Relaxed structures: TiSnS4

In TiSnS4, every Sn atom was replaced by Zr or Hf. Each began in the structure of TiSnS4, and the atoms and the lattice relaxed within its symmetry.

ZrTiS4 (I-4), relaxed in PBEsol (VASP) (doubtful):
{"group": "I-4", "cell": {"a": 5.537, "c": 10.254}, "sites": [["S", "8g", 0.2342, 0.2528, 0.3707], ["Ti", "2c", 0, 0.5, 0.25], ["Zr", "2a", 0, 0, 0]]}
